Relaxed structures: CoCu2Al

In CoCu2Al, every Cu atom was replaced by Ni or Ag. Each began in the structure of CoCu2Al, and the atoms and the lattice relaxed within its symmetry.

CoCu2Al (R-3m), spin-polarized, relaxed in PBE (our DFT code):
{"group": "R-3m", "cell": {"a": 2.625, "c": 25.165}, "sites": [["Al", "3b", 0, 0, 0.5], ["Co", "3a", 0, 0, 0], ["Cu", "6c", 0, 0, 0.251]]}

CoNi2Al (R-3m), spin-polarized, relaxed in PBE (our DFT code):
{"group": "R-3m", "cell": {"a": 2.601, "c": 23.924}, "sites": [["Al", "3b", 0, 0, 0.5], ["Co", "3a", 0, 0, 0], ["Ni", "6c", 0, 0, 0.2496]]}

CoAg2Al (R-3m), spin-polarized, unstable to distortion according to a learned potential, relaxed in PBE (our DFT code):
{"group": "R-3m", "cell": {"a": 2.82, "c": 27.296}, "sites": [["Ag", "6c", 0, 0, 0.2514], ["Al", "3b", 0, 0, 0.5], ["Co", "3a", 0, 0, 0]]}

CoNi2Al (R-3m), held on the lattice of CoCu2Al, spin-polarized, relaxed in PBEsol (VASP):
{"group": "R-3m", "cell": {"a": 2.589, "c": 24.77}, "sites": [["Al", "3b", 0, 0, 0.5], ["Co", "3a", 0, 0, 0], ["Ni", "6c", 0, 0, 0.2502]]}

CoNi2Al (R-3m), held on the lattice of CoCu2Al, spin-polarized, relaxed in PBE (our DFT code):
{"group": "R-3m", "cell": {"a": 2.625, "c": 25.166}, "sites": [["Al", "3b", 0, 0, 0.5], ["Co", "3a", 0, 0, 0], ["Ni", "6c", 0, 0, 0.2496]]}
